Cubic AgInC4N4 from first principles

AgInC4N4 was built from AgBC4N4 (P-43m) by replacing B by In.

How was it computed?
We optimised the atoms and lattice with plane-wave r2SCAN in our DFT code, keeping the symmetry. We then ran the hybrid HSE06 (VASP) on the result. For comparison we relaxed it with PBEsol (our DFT code) and the machine-learned potential PET-OMat-S.

Computing times, on virtual CPUs of a shared Intel Xeon server
Method | k-points | One run
r2SCAN (our DFT code) | 5×5×5 | 2.4 min on 1 CPU
PBEsol (our DFT code) | 5×5×5 | 60 s on 1 CPU
r2SCAN+D3(BJ)-ATM (our DFT code) | 5×5×5 | 87 s on 1 CPU
HSE06 (VASP) | 3×3×3 | not given
DD-RSH-CAM (VASP) | 3×3×3 | not given
HSE06+BSE (VASP) | 4×4×4 | not given
PET-OMat-S | n/a | under 1 s on 1 CPU
One run is the wall time to compute the 10-atom cell from scratch, at fixed geometry with those k-points, plus any analysis of its bands, orbitals and charges, which differs between methods. One run of DD-RSH-CAM (VASP) leaves out the run for its permittivity. The time of a method with +BSE in its name includes its semilocal bands and screening, but not the run whose gap it borrows.

The formation energy's elemental references include diamond-cubic C.

Where are the atoms?
The crystal is cubic, P-43m (No. 215), with a = 6.403 Å. Its sites are In 1b (1/2, 1/2, 1/2); C 4e (0.306, 0.306, 0.306); N 4e (0.202, 0.202, 0.202); Ag 1a (0, 0, 0). In has 4 C at 2.15 Å; Ag has 4 N at 2.24 Å.

What does the calculation predict?
Band gap (eV): r2SCAN gives 4.45, HSE06 gives 5.74, PBEsol gives 4.06
Formation energy (eV/atom): r2SCAN gives 0.443, PBEsol gives 0.563, PET-OMat-S gives 0.387
Volume per atom (Å³): r2SCAN gives 26.25, PBEsol gives 25.43, PET-OMat-S gives 26.44
Mean static permittivity: r2SCAN gives 3.4, PBEsol gives 3.1
Bulk modulus (GPa): PBEsol gives 33
Harmonic-mean electron mass (m_e): r2SCAN gives 2.584
Mean electronic permittivity: r2SCAN gives 2.18, PBEsol gives 2.34
Shear modulus (GPa): PBEsol gives 2

In r2SCAN the valence edge is mainly Ag d; the conduction edge is mainly C p and N p. The hybrid DD-RSH-CAM in the program VASP disagrees on the band gap, giving 9.18 eV. Excitons were added by the Bethe-Salpeter equation (HSE06+BSE, in VASP), on PBEsol bands moved rigidly to the gap of HSE06. In tests, such excitons' binding energies lay up to 35% above those of published calculations. The ions are held still. In a polar crystal their screening weakens the real binding, at times severalfold if it is well under 1 eV. The equation's k-mesh and limited bands can put its refractive index 5% off, or 10% near the absorption edge. HSE06's gap is often 1 to 3 eV too narrow in a wide-gap crystal, and about 1 eV in a thin film, which puts the excitons too low by as much, and an index up to 15% too high. In HSE06+BSE, the lowest direct exciton's binding energy is 2.02 eV, the lowest bright exciton's energy is 3.96 eV and the mean refractive index at 589 nm is 1.64. The binding energy counts from the smallest direct gap, and that exciton is dark or weak.

What is known of its stability?
At 0 K, r2SCAN finds no imaginary vibration at the zone centre, though vdW-DF3-opt2 in the program Quantum ESPRESSO finds a vibration that is very soft or unstable. In r2SCAN it is unstable against its elements.